Relaxed structures: Sc2Se

In Sc2Se, one Se atom in 9 was replaced by P, Te or I. All runs used one cell of 27 atoms, in which the atoms and the lattice relaxed.

Sc2Se (P-3m1), relaxed in r2SCAN:
{"group": "P-3m1", "cell": {"a": 3.638, "c": 5.963}, "sites": [["Sc", "2d", "1/3", "2/3", 0.7166], ["Se", "1a", 0, 0, 0]]}

Sc2Se (P-3m1), relaxed in PBEsol:
{"group": "P-3m1", "cell": {"a": 3.59, "c": 5.885}, "sites": [["Sc", "2d", "1/3", "2/3", 0.2828], ["Se", "1a", 0, 0, 0]]}

Sc2Se (P-3m1), relaxed in HSE06:
{"group": "P-3m1", "cell": {"a": 3.627, "c": 5.971}, "sites": [["Sc", "2d", "1/3", "2/3", 0.2841], ["Se", "1a", 0, 0, 0]]}

P substituting for Se in Sc2Se (P-3m1), 1 in 9, relaxed in r2SCAN:
{"group": "R-3m", "cell": {"a": 10.935, "c": 17.795}, "sites": [["P", "3a", 0, 0, 0], ["Sc", "18h", 0.1073, 0.2145, 0.9092], ["Sc", "18h", 0.109, 0.5545, 0.9056], ["Sc", "18h", 0.1104, 0.2208, 0.5725], ["Se", "6c", 0, 0, 0.3318], ["Se", "18f", 0, 0.3337, 0]]}

P substituting for Se in Sc2Se (P-3m1), 1 in 9, relaxed in PBEsol:
{"group": "R-3m", "cell": {"a": 10.784, "c": 17.579}, "sites": [["P", "3a", 0, 0, 0], ["Sc", "18h", 0.1075, 0.2149, 0.9089], ["Sc", "18h", 0.1094, 0.5547, 0.9059], ["Sc", "18h", 0.1106, 0.2212, 0.5727], ["Se", "6c", 0, 0, 0.3322], ["Se", "18f", 0, 0.3334, 0]]}

P substituting for Se in Sc2Se (P-3m1), 1 in 9, relaxed in HSE06:
{"group": "R-3m", "cell": {"a": 10.904, "c": 17.817}, "sites": [["P", "3a", 0, 0, 0], ["Sc", "18h", 0.1067, 0.2133, 0.9093], ["Sc", "18h", 0.107, 0.5535, 0.9053], ["Sc", "18h", 0.1098, 0.2196, 0.5719], ["Se", "6c", 0, 0, 0.3304], ["Se", "18f", 0, 0.3333, 0]]}

Te substituting for Se in Sc2Se (P-3m1), 1 in 9, relaxed in r2SCAN:
{"group": "R-3m", "cell": {"a": 10.992, "c": 17.986}, "sites": [["Sc", "18h", 0.0982, 0.5491, 0.5703], ["Sc", "18h", 0.1101, 0.2202, 0.572], ["Sc", "18h", 0.1111, 0.5555, 0.9061], ["Se", "6c", 0, 0, 0.333], ["Se", "18f", 0, 0.3349, 0], ["Te", "3a", 0, 0, 0]]}

Te substituting for Se in Sc2Se (P-3m1), 1 in 9, relaxed in PBEsol:
{"group": "R-3m", "cell": {"a": 10.841, "c": 17.755}, "sites": [["Sc", "18h", 0.099, 0.5495, 0.5701], ["Sc", "18h", 0.1104, 0.2209, 0.5724], ["Sc", "18h", 0.1111, 0.2222, 0.2396], ["Se", "6c", 0, 0, 0.3331], ["Se", "18f", 0, 0.3346, 0], ["Te", "3a", 0, 0, 0]]}

Te substituting for Se in Sc2Se (P-3m1), 1 in 9, relaxed in HSE06:
{"group": "R-3m", "cell": {"a": 10.953, "c": 18.018}, "sites": [["Sc", "18h", 0.0955, 0.5477, 0.5704], ["Sc", "18h", 0.1084, 0.2168, 0.5711], ["Sc", "18h", 0.1093, 0.5547, 0.9058], ["Se", "6c", 0, 0, 0.3312], ["Se", "18f", 0, 0.335, 0], ["Te", "3a", 0, 0, 0]]}

I substituting for Se in Sc2Se (P-3m1), 1 in 9, relaxed in r2SCAN:
{"group": "R-3m", "cell": {"a": 10.948, "c": 18.099}, "sites": [["I", "3a", 0, 0, 0], ["Sc", "18h", 0.0962, 0.5481, 0.5678], ["Sc", "18h", 0.1102, 0.2203, 0.2391], ["Sc", "18h", 0.1109, 0.5554, 0.2386], ["Se", "6c", 0, 0, 0.3344], ["Se", "18f", 0, 0.3338, 0]]}

I substituting for Se in Sc2Se (P-3m1), 1 in 9, relaxed in PBEsol:
{"group": "R-3m", "cell": {"a": 10.801, "c": 17.85}, "sites": [["I", "3a", 0, 0, 0], ["Sc", "18h", 0.0972, 0.5486, 0.5681], ["Sc", "18h", 0.1103, 0.2206, 0.2393], ["Sc", "18h", 0.1109, 0.5554, 0.2389], ["Se", "6c", 0, 0, 0.3343], ["Se", "18f", 0, 0.3337, 0]]}

I substituting for Se in Sc2Se (P-3m1), 1 in 9, relaxed in HSE06:
{"group": "R-3m", "cell": {"a": 10.905, "c": 18.145}, "sites": [["I", "3a", 0, 0, 0], ["Sc", "18h", 0.0957, 0.5479, 0.5675], ["Sc", "18h", 0.1098, 0.2196, 0.2385], ["Sc", "18h", 0.1105, 0.5553, 0.2385], ["Se", "6c", 0, 0, 0.3346], ["Se", "18f", 0, 0.334, 0]]}
